Relaxed structures: MgZnSSe

One point defect at a time was put into MgZnSSe: S vacancy; Mg interstitial; H interstitial. The perfect cell has 36 atoms. Its lattice was held, and the atoms relaxed.

A neutral S vacancy in MgZnSSe (P3m1), 36-atom cell, relaxed in PBE (VASP):
35
Lattice="0 6.9875 6.6418 -6.0513 3.4937 -6.6418 -6.0513 -3.4937 6.6418" pbc="T T T"
Se -8.062 2.333 -4.243
Se -3.985 2.491 -4.119
Se -5.887 5.785 -4.119
S -6.039 1.139 -0.799
S -1.924 1.12 -0.816
S -10.023 1.201 -0.766
S -8.085 4.682 -0.799
S -6.043 8.255 -0.816
Zn -3.969 1.792 0.042
Zn -8.032 2.35 -0.01
Zn -6.484 6.147 0.042
Se -2.056 5.8 2.189
Se -6.043 -1.184 2.392
Se -3.992 2.322 2.398
Se -7.98 2.38 2.432
Se -10.098 5.839 2.392
Se -6.037 5.863 2.398
Mg -3.976 4.692 3.341
Mg -6.011 1.125 3.425
Mg -1.934 1.182 3.366
Mg -8.083 4.712 3.425
Mg -5.994 8.215 3.366
Mg -9.873 1.287 3.779
S -4.046 4.652 5.816
S -6.031 1.106 5.863
S -8.108 4.705 5.863
Zn -8.63 2.005 6.202
Zn -4.128 2.315 6.554
Zn -6.11 5.749 6.554
Zn -2.03 5.815 6.551
Zn -5.92 -1.116 6.662
Zn -9.977 5.912 6.662
Mg -6.12 1.194 9.948
Mg -8.077 4.584 9.948
Mg -4.026 4.663 10.043

A neutral Mg interstitial in MgZnSSe (P3m1), 36-atom cell, relaxed in PBE (VASP):
37
Lattice="0 6.9875 6.6418 -6.0513 3.4937 -6.6418 -6.0513 -3.4937 6.6418" pbc="T T T"
Se -8.048 2.28 -4.289
Se -6.054 5.748 -4.288
Se -4.053 2.256 -4.189
S -10.195 1.229 -0.887
S -6.13 8.043 -0.852
S -2.018 1.086 -0.795
S -5.945 1.163 -0.849
S -8.083 4.584 -0.813
S -4.048 4.603 -0.795
Zn -8.085 2.255 -0.164
Zn -3.995 2.289 -0.14
Zn -6.077 5.744 -0.12
Zn -8.03 -0.041 1.026
Se -6.01 -1.241 2.422
Se -8.06 2.308 2.422
Se -4.024 2.272 2.361
Se -10.096 5.754 2.393
Se -6.029 5.77 2.353
Se -2.029 5.764 2.354
Mg -8.041 4.642 3.346
Mg -10.109 1.127 3.401
Mg -6.008 1.126 3.404
Mg -2.018 1.11 3.358
Mg -4.028 4.591 3.358
Mg -6.075 8.075 3.373
S -8.013 4.437 5.755
S -4.051 4.589 5.829
S -6.042 1.107 5.852
Mg -10.083 5.761 6.445
Zn -6.1 -1.196 6.504
Zn -8.066 2.208 6.504
Zn -2.044 5.746 6.522
Zn -6.069 5.751 6.478
Zn -4.036 2.265 6.552
Mg -6.087 1.081 9.973
Mg -8.058 4.562 10.043
Mg -3.98 4.596 9.987

A neutral H interstitial in MgZnSSe (P3m1), 36-atom cell, spin-polarized, relaxed in PBE (VASP):
37
Lattice="0 6.9875 6.6418 -6.0513 3.4937 -6.6418 -6.0513 -3.4937 6.6418" pbc="T T T"
Se -8.081 2.335 -4.212
Se -4.073 2.352 -4.171
Se -6.063 5.831 -4.212
S -6.037 1.134 -0.762
S -10.128 1.242 -0.787
S -2.019 1.166 -0.78
S -8.028 4.635 -0.758
S -4 4.661 -0.762
S -6.14 8.151 -0.787
Zn -8.066 2.298 -0.077
Zn -4.029 2.326 -0.077
Zn -6.024 5.836 -0.077
Se -6.053 -1.182 2.4
Se -8.061 2.249 2.38
Se -4.027 2.325 2.407
Se -10.041 5.797 2.449
Se -2.003 5.833 2.4
Se -5.978 5.857 2.38
Mg -7.964 4.598 3.244
Mg -6.026 1.146 3.398
Mg -10.1 1.184 3.424
Mg -2.018 1.165 3.418
Mg -4.005 4.646 3.398
Mg -6.075 8.155 3.424
S -7.567 4.369 5.664
S -5.976 1.109 5.865
S -3.949 4.621 5.865
H -8.906 5.142 6.11
Zn -6.066 -1.157 6.59
Zn -7.977 2.191 6.585
Zn -3.982 2.299 6.607
Zn -5.886 5.813 6.585
Zn -2.031 5.832 6.59
Zn -10.358 5.98 6.649
Mg -6.049 1.176 10.04
Mg -8.086 4.668 10.028
Mg -4.043 4.65 10.04
